Relaxed structures: FePt2Ni

Shear strain was applied to FePt2Ni between [110] and [001]. The strain is the decrease of the right angle between them, in hundredths of a radian. Only the atoms relaxed in the strained cells.

FePt2Ni (P4/mmm), spin-polarized, relaxed in r2SCAN-L (VASP):
{"group": "P4/mmm", "cell": {"a": 3.876, "c": 3.654}, "sites": [["Fe", "1a", 0, 0, 0], ["Ni", "1c", 0.5, 0.5, 0], ["Pt", "2e", 0, 0.5, 0.5]]}

FePt2Ni (P4/mmm), +2.25% shear strain between [110] and [001], spin-polarized, relaxed in r2SCAN (our DFT code):
{"group": "C2/m", "cell": {"a": 5.451, "b": 5.451, "c": 3.641, "beta": 91.29}, "sites": [["Fe", "2a", 0, 0, 0], ["Ni", "2b", 0, 0.5, 0], ["Pt", "4f", 0.25, 0.25, 0.5]]}

FePt2Ni (P4/mmm), +2.25% shear strain between [110] and [001], spin-polarized, relaxed in PBEsol (our DFT code):
{"group": "C2/m", "cell": {"a": 5.395, "b": 5.395, "c": 3.627, "beta": 91.29}, "sites": [["Fe", "2a", 0, 0, 0], ["Ni", "2b", 0, 0.5, 0], ["Pt", "4f", 0.25, 0.25, 0.5]]}

FePt2Ni (P4/mmm), +2.25% shear strain between [110] and [001], spin-polarized, relaxed in LDA (VASP):
{"group": "C2/m", "cell": {"a": 5.355, "b": 5.355, "c": 3.595, "beta": 91.29}, "sites": [["Fe", "2a", 0, 0, 0], ["Ni", "2b", 0, 0.5, 0], ["Pt", "4f", 0.25, 0.25, 0.5]]}

FePt2Ni (P4/mmm), +2.25% shear strain between [110] and [001], spin-polarized, relaxed in r2SCAN-L (VASP):
{"group": "C2/m", "cell": {"a": 5.482, "b": 5.482, "c": 3.654, "beta": 91.29}, "sites": [["Fe", "2a", 0, 0, 0], ["Ni", "2b", 0, 0.5, 0], ["Pt", "4f", 0.25, 0.25, 0.5]]}

FePt2Ni (P4/mmm), +4.5% shear strain between [110] and [001], spin-polarized, relaxed in r2SCAN (our DFT code):
{"group": "C2/m", "cell": {"a": 5.452, "b": 5.451, "c": 3.642, "beta": 92.58}, "sites": [["Fe", "2a", 0, 0, 0], ["Ni", "2b", 0, 0.5, 0], ["Pt", "4f", 0.25, 0.25, 0.5]]}

FePt2Ni (P4/mmm), +4.5% shear strain between [110] and [001], spin-polarized, relaxed in PBEsol (our DFT code):
{"group": "C2/m", "cell": {"a": 5.396, "b": 5.395, "c": 3.628, "beta": 92.58}, "sites": [["Fe", "2a", 0, 0, 0], ["Ni", "2b", 0, 0.5, 0], ["Pt", "4f", 0.25, 0.25, 0.5]]}

FePt2Ni (P4/mmm), +4.5% shear strain between [110] and [001], spin-polarized, relaxed in LDA (VASP):
{"group": "C2/m", "cell": {"a": 5.356, "b": 5.355, "c": 3.596, "beta": 92.58}, "sites": [["Fe", "2a", 0, 0, 0], ["Ni", "2b", 0, 0.5, 0], ["Pt", "4f", 0.25, 0.25, 0.5]]}

FePt2Ni (P4/mmm), +4.5% shear strain between [110] and [001], spin-polarized, relaxed in r2SCAN-L (VASP):
{"group": "C2/m", "cell": {"a": 5.483, "b": 5.482, "c": 3.655, "beta": 92.58}, "sites": [["Fe", "2a", 0, 0, 0], ["Ni", "2b", 0, 0.5, 0], ["Pt", "4f", 0.25, 0.25, 0.5]]}

FePt2Ni (P4/mmm), +6.75% shear strain between [110] and [001], spin-polarized, relaxed in r2SCAN (our DFT code):
{"group": "C2/m", "cell": {"a": 5.454, "b": 5.451, "c": 3.643, "beta": 93.87}, "sites": [["Fe", "2a", 0, 0, 0], ["Ni", "2b", 0, 0.5, 0], ["Pt", "4f", 0.25, 0.25, 0.5]]}

FePt2Ni (P4/mmm), +6.75% shear strain between [110] and [001], spin-polarized, relaxed in PBEsol (our DFT code):
{"group": "C2/m", "cell": {"a": 5.398, "b": 5.395, "c": 3.629, "beta": 93.87}, "sites": [["Fe", "2a", 0, 0, 0], ["Ni", "2b", 0, 0.5, 0], ["Pt", "4f", 0.25, 0.25, 0.5]]}

FePt2Ni (P4/mmm), +6.75% shear strain between [110] and [001], spin-polarized, relaxed in LDA (VASP):
{"group": "C2/m", "cell": {"a": 5.358, "b": 5.355, "c": 3.597, "beta": 93.87}, "sites": [["Fe", "2a", 0, 0, 0], ["Ni", "2b", 0, 0.5, 0], ["Pt", "4f", 0.25, 0.25, 0.5]]}

FePt2Ni (P4/mmm), +6.75% shear strain between [110] and [001], spin-polarized, relaxed in r2SCAN-L (VASP):
{"group": "C2/m", "cell": {"a": 5.485, "b": 5.482, "c": 3.656, "beta": 93.87}, "sites": [["Fe", "2a", 0, 0, 0], ["Ni", "2b", 0, 0.5, 0], ["Pt", "4f", 0.25, 0.25, 0.5]]}
